Relaxed structures: YInGa2N4

Biaxial strain was applied to YInGa2N4 in the (001) plane. Positive strain is tensile. The atoms and the rest of the lattice relaxed, so that the only stress is the imposed one.

YInGa2N4 (I-4), -1.2% biaxial strain in the (001) plane, relaxed in r2SCAN:
{"group": "I-4", "cell": {"a": 4.832, "c": 9.445}, "sites": [["Ga", "2a", 0, 0, 0], ["Ga", "2c", 0, 0.5, 0.25], ["In", "2b", 0, 0, 0.5], ["N", "8g", 0.207, 0.256, 0.1223], ["Y", "2d", 0, 0.5, 0.75]]}

YInGa2N4 (I-4), -1.2% biaxial strain in the (001) plane, relaxed in PBEsol:
{"group": "I-4", "cell": {"a": 4.816, "c": 9.44}, "sites": [["Ga", "2a", 0, 0, 0], ["Ga", "2c", 0, 0.5, 0.25], ["In", "2b", 0, 0, 0.5], ["N", "8g", 0.2081, 0.2554, 0.1226], ["Y", "2d", 0, 0.5, 0.75]]}

YInGa2N4 (I-4), -2.4% biaxial strain in the (001) plane, relaxed in r2SCAN:
{"group": "I-4", "cell": {"a": 4.773, "c": 9.61}, "sites": [["Ga", "2a", 0, 0, 0], ["Ga", "2c", 0, 0.5, 0.25], ["In", "2b", 0, 0, 0.5], ["N", "8g", 0.2068, 0.2558, 0.1222], ["Y", "2d", 0, 0.5, 0.75]]}

YInGa2N4 (I-4), -2.4% biaxial strain in the (001) plane, relaxed in PBEsol:
{"group": "I-4", "cell": {"a": 4.758, "c": 9.606}, "sites": [["Ga", "2a", 0, 0, 0], ["Ga", "2c", 0, 0.5, 0.25], ["In", "2b", 0, 0, 0.5], ["N", "8g", 0.2079, 0.2553, 0.1225], ["Y", "2d", 0, 0.5, 0.75]]}

YInGa2N4 (I-4), -3.6% biaxial strain in the (001) plane, relaxed in r2SCAN:
{"group": "I-4", "cell": {"a": 4.714, "c": 9.766}, "sites": [["Ga", "2a", 0, 0, 0], ["Ga", "2c", 0, 0.5, 0.25], ["In", "2b", 0, 0, 0.5], ["N", "8g", 0.2066, 0.2557, 0.1222], ["Y", "2d", 0, 0.5, 0.75]]}

YInGa2N4 (I-4), -3.6% biaxial strain in the (001) plane, relaxed in PBEsol:
{"group": "I-4", "cell": {"a": 4.699, "c": 9.762}, "sites": [["Ga", "2a", 0, 0, 0], ["Ga", "2c", 0, 0.5, 0.25], ["In", "2b", 0, 0, 0.5], ["N", "8g", 0.2077, 0.2551, 0.1224], ["Y", "2d", 0, 0.5, 0.75]]}

YInGa2N4 (I-4), -3.6% biaxial strain in the (001) plane, other dimensions held, relaxed in r2SCAN:
{"group": "I-4", "cell": {"a": 4.714, "c": 9.27}, "sites": [["Ga", "2a", 0, 0, 0], ["Ga", "2c", 0, 0.5, 0.25], ["In", "2b", 0, 0, 0.5], ["N", "8g", 0.206, 0.2567, 0.1219], ["Y", "2d", 0, 0.5, 0.75]]}

YInGa2N4 (I-4), -3.6% biaxial strain in the (001) plane, other dimensions held, relaxed in PBEsol:
{"group": "I-4", "cell": {"a": 4.699, "c": 9.265}, "sites": [["Ga", "2a", 0, 0, 0], ["Ga", "2c", 0, 0.5, 0.25], ["In", "2b", 0, 0, 0.5], ["N", "8g", 0.207, 0.2561, 0.1221], ["Y", "2d", 0, 0.5, 0.75]]}
